Relaxed structures: La3CoBi

Films of La3CoBi with (100) faces were cut to different thicknesses. Each has the bulk's composition, and bare surfaces. Indices refer to the conventional cell of the ordered crystal (I4/mcm). On the cubic axes of the simpler crystal in which Co and La aren't told apart, (100) is of the type {110}. The in-plane lattice was held at the bulk's, and all atoms relaxed.

La3CoBi (I4/mcm), relaxed in PBEsol:
{"group": "I4/mcm", "cell": {"a": 7.439, "c": 10.426}, "sites": [["Bi", "4a", 0, 0, 0.25], ["Co", "4d", 0, 0.5, 0], ["La", "4b", 0, 0.5, 0.25], ["La", "8h", 0.2372, 0.2628, 0]]}

The (100) surface of La3CoBi (I4/mcm), 3.7 Å film, relaxed in r2SCAN:
10
Lattice="7.579 0 0 0 10.5473 0 0 0 16.528" pbc="T T F"
La 2.138 0 7.266
La 5.441 5.274 7.266
Co 0 0 8.264
La 0 2.637 8.264
Bi 3.789 2.637 8.264
Co 0 5.274 8.264
La 0 7.91 8.264
Bi 3.789 7.91 8.264
La 5.441 0 9.262
La 2.138 5.274 9.262

The (100) surface of La3CoBi (I4/mcm), 3.7 Å film, relaxed in PBEsol:
10
Lattice="7.439 0 0 0 10.4265 0 0 0 16.528" pbc="T T F"
La 2.123 0 7.224
La 5.316 5.213 7.224
Co 0 0 8.264
La 0 2.607 8.264
Bi 3.719 2.607 8.264
Co 0 5.213 8.264
La 0 7.82 8.264
Bi 3.719 7.82 8.264
La 5.316 0 9.304
La 2.123 5.213 9.304

The (100) surface of La3CoBi (I4/mcm), 7.4 Å film, relaxed in r2SCAN:
20
Lattice="7.579 0 0 0 10.5473 0 0 0 20.2477" pbc="T T F"
La 2.554 0 6.957
La 5.025 5.274 6.957
Co 0.531 0 7.916
Co 7.048 5.274 7.916
La 0 2.637 8.058
La 0 7.91 8.058
Bi 3.789 2.637 8.693
Bi 3.789 7.91 8.693
La 5.836 0 9.75
La 1.743 5.274 9.75
La 2.046 0 10.498
La 5.533 5.274 10.498
Bi 0 2.637 11.555
Bi 0 7.91 11.555
La 3.789 2.637 12.19
La 3.789 7.91 12.19
Co 4.32 0 12.332
Co 3.259 5.274 12.332
La 6.344 0 13.291
La 1.235 5.274 13.291

The (100) surface of La3CoBi (I4/mcm), 7.4 Å film, relaxed in PBEsol:
20
Lattice="7.439 0 0 0 10.4265 0 0 0 20.2477" pbc="T T F"
La 2.611 0 7.012
La 4.828 5.213 7.012
Co 0.529 0 7.966
Co 6.91 5.213 7.966
La 0 2.607 8.086
La 0 7.82 8.086
Bi 3.719 2.607 8.741
Bi 3.719 7.82 8.741
La 5.742 0 9.772
La 1.697 5.213 9.772
La 2.023 0 10.476
La 5.416 5.213 10.476
Bi 0 2.607 11.507
Bi 0 7.82 11.507
La 3.719 2.607 12.161
La 3.719 7.82 12.161
Co 4.248 0 12.281
Co 3.191 5.213 12.281
La 6.33 0 13.235
La 1.109 5.213 13.235

The (100) surface of La3CoBi (I4/mcm), 11.2 Å film, relaxed in r2SCAN:
30
Lattice="7.579 0 0 0 10.5473 0 0 0 23.9675" pbc="T T F"
La 2.811 0 6.775
La 4.768 5.274 6.775
Co 0.486 0 8.232
La 0 2.637 8.227
Co 7.093 5.274 8.232
La 0 7.91 8.227
Bi 3.789 2.637 8.484
Bi 3.789 7.91 8.484
La 1.735 0 10.135
La 5.549 0 10.051
La 2.03 5.274 10.051
La 5.844 5.274 10.135
Co 3.789 0 11.984
Bi 0 2.637 11.984
La 3.789 2.637 11.984
Co 3.789 5.274 11.984
Bi 0 7.91 11.984
La 3.789 7.91 11.984
La 5.844 0 13.833
La 1.735 5.274 13.833
La 2.03 0 13.916
La 5.549 5.274 13.916
Bi 3.789 2.637 15.484
Bi 3.789 7.91 15.484
Co 7.093 0 15.735
La 0 2.637 15.74
Co 0.486 5.274 15.735
La 0 7.91 15.74
La 4.768 0 17.193
La 2.811 5.274 17.193

The (100) surface of La3CoBi (I4/mcm), 11.2 Å film, relaxed in PBEsol:
30
Lattice="7.439 0 0 0 10.4265 0 0 0 23.9675" pbc="T T F"
La 2.765 0 6.862
La 4.674 5.213 6.862
Co 0.457 0 8.271
La 0 2.607 8.31
Co 6.982 5.213 8.271
La 0 7.82 8.31
Bi 3.719 2.607 8.55
Bi 3.719 7.82 8.55
La 5.505 0 10.025
La 1.934 5.213 10.025
La 1.745 0 10.208
La 5.694 5.213 10.208
Co 3.719 0 11.984
Bi 0 2.607 11.984
La 3.719 2.607 11.984
Co 3.719 5.213 11.984
Bi 0 7.82 11.984
La 3.719 7.82 11.984
La 5.694 0 13.759
La 1.745 5.213 13.759
La 1.934 0 13.942
La 5.505 5.213 13.942
Bi 3.719 2.607 15.418
Bi 3.719 7.82 15.418
Co 6.982 0 15.697
La 0 2.607 15.658
Co 0.457 5.213 15.697
La 0 7.82 15.658
La 4.674 0 17.105
La 2.765 5.213 17.105

The (100) surface of La3CoBi (I4/mcm), 14.9 Å film, relaxed in r2SCAN:
40
Lattice="7.579 0 0 0 10.5473 0 0 0 27.6873" pbc="T T F"
La 2.866 0 6.766
La 4.713 5.274 6.766
Co 0.506 0 8.165
La 0 2.637 8.153
Co 7.073 5.274 8.165
La 0 7.91 8.153
Bi 3.789 2.637 8.526
Bi 3.789 7.91 8.526
La 5.557 0 10.031
La 2.022 5.274 10.031
La 1.742 0 10.073
La 5.837 5.274 10.073
Bi 0 2.637 11.888
Bi 0 7.91 11.888
La 3.789 2.637 12.041
La 3.789 7.91 12.041
Co 3.723 0 12.113
Co 3.856 5.274 12.113
La 2.091 0 13.812
La 5.488 5.274 13.812
La 5.881 0 13.875
La 1.698 5.274 13.875
Co 7.513 0 15.574
La 0 2.637 15.646
Co 0.066 5.274 15.574
La 0 7.91 15.646
Bi 3.789 2.637 15.799
Bi 3.789 7.91 15.799
La 5.531 0 17.614
La 2.048 5.274 17.614
La 1.768 0 17.656
La 5.811 5.274 17.656
Bi 0 2.637 19.161
Bi 0 7.91 19.161
Co 4.295 0 19.522
La 3.789 2.637 19.534
Co 3.284 5.274 19.522
La 3.789 7.91 19.534
La 6.656 0 20.922
La 0.923 5.274 20.922

The (100) surface of La3CoBi (I4/mcm), 14.9 Å film, relaxed in PBEsol:
40
Lattice="7.439 0 0 0 10.4265 0 0 0 27.6873" pbc="T T F"
La 2.841 0 6.904
La 4.598 5.213 6.904
Co 0.493 0 8.231
Co 6.946 5.213 8.231
La 0 2.607 8.272
La 0 7.82 8.272
Bi 3.719 2.607 8.646
Bi 3.719 7.82 8.646
La 5.518 0 10.041
La 1.921 5.213 10.041
La 1.743 0 10.195
La 5.696 5.213 10.195
Bi 0 2.607 11.921
Bi 0 7.82 11.921
Co 3.714 0 12.12
La 3.719 2.607 12.098
Co 3.725 5.213 12.12
La 3.719 7.82 12.098
La 5.718 0 13.817
La 1.721 5.213 13.817
La 1.999 0 13.871
La 5.44 5.213 13.871
Co 7.433 0 15.567
La 0 2.607 15.59
Co 0.006 5.213 15.567
La 0 7.82 15.59
Bi 3.719 2.607 15.767
Bi 3.719 7.82 15.767
La 5.463 0 17.493
La 1.976 5.213 17.493
La 1.798 0 17.646
La 5.641 5.213 17.646
Bi 0 2.607 19.041
Bi 0 7.82 19.041
La 3.719 2.607 19.415
La 3.719 7.82 19.415
Co 4.213 0 19.456
Co 3.226 5.213 19.456
La 6.561 0 20.783
La 0.878 5.213 20.783
